Crystal record: La2NiSb (Amm2)

La2NiSb was derived from Sc2NiAs (Amm2) by replacing As by Sb, then replacing Sc by La.

Method
r2SCAN: meta-GGA DFT (our DFT code), gave the structure
HSE06: hybrid DFT (our DFT code), relaxed for itself
PBEsol: plane-wave DFT (our DFT code), relaxed for itself
MACE-MPA-0: machine-learned potential, relaxed for itself

Computing times, on virtual CPUs of a shared AMD EPYC server
Method | k-points | One run
r2SCAN (our DFT code) | 10×11×11 | 2.1 min on 1 CPU
r2SCAN (VASP) | 10×11×11 | not given
PBEsol (our DFT code) | 10×11×11 | 72 s on 1 CPU
r2SCAN+rVV10 (our DFT code) | 10×11×11 | 1.9 min on 1 CPU
OFR2 (VASP) | 10×11×11 | not given
HSE06 (our DFT code) | 8×9×9 | 53 s on 8 CPUs
MACE-MPA-0 | n/a | under 1 s on 1 CPU
PBEsol+DMFT (w2dynamics) | 8×8×8 | not given
One run is the wall time to compute the 4-atom cell from scratch, at fixed geometry with those k-points, plus any analysis of its bands, orbitals and charges, which differs between methods. DMFT's k-points and times are for primitive cells, which can have fewer atoms, and one run covers its bands and all the iterations of its loop.

The properties listed below are for a state with no moment on Ni. The Fermi velocity is from interpolated bands, which at times puts it 10 to 20% too low. HSE06 tends to make a metal's bands too wide and its moments too large, so a GGA is often nearer to measurement. The density of states is a broadened average over interpolated bands, and can be 20% or more from the value at the Fermi level itself.

Structure
data_La2NiSb
_symmetry_space_group_name_H-M 'Amm2'
_symmetry_Int_Tables_number 38
_cell_length_a 4.358
_cell_length_b 4.401
_cell_length_c 11.605
_cell_angle_alpha 90
_cell_angle_beta 90
_cell_angle_gamma 90
loop_
_atom_site_label
_atom_site_fract_x
_atom_site_fract_y
_atom_site_fract_z
La1 0 0 0.0072
La2 0.5 0 0.7174
Ni1 0 0 0.2682
Sb1 0.5 0 0.4234

Stability
At 0 K, r2SCAN finds no imaginary vibration at the zone centre.

Properties
Property | r2SCAN | HSE06 | PBEsol | MACE-MPA-0
Formation energy (eV/atom) | −0.753 | −0.795 | −0.665 | −0.698
Volume per atom (Å³) | 27.82 | 27.70 | 26.34 | 27.97
Bulk modulus (GPa) | n/a | 59 | 60 | 49
Density of states at E_F (states/eV per atom) | 0.89 | 0.78 | 1.03 | n/a
Shear modulus (GPa) | n/a | 28 | 24 | 23
Debye temperature from elasticity (K) | n/a | 221 | 205 | 202
Highest phonon at Γ (cm⁻¹) | 157 | 161 | 164 | 134
Mean Fermi velocity (10⁵ m/s) | 2.2 | 2.5 | 2.0 | n/a

It has no band gap in r2SCAN. It has none in HSE06 either. Dynamical mean-field theory (PBEsol+DMFT in w2dynamics; U = 8.5 eV and J = 0.93 eV on Ni d; a static U of 2 eV on Sb p; no 4f states) describes the paramagnet at 600 K. Such results depend on U and J, and some true Mott insulators stay metals. The paramagnet is a Fermi liquid. It has a mass enhancement of 1.1 and no large unscreened d moment.

Experiment
A sample of this composition has been made, with a cell that fits Pnma (Schaefer et al., 2014).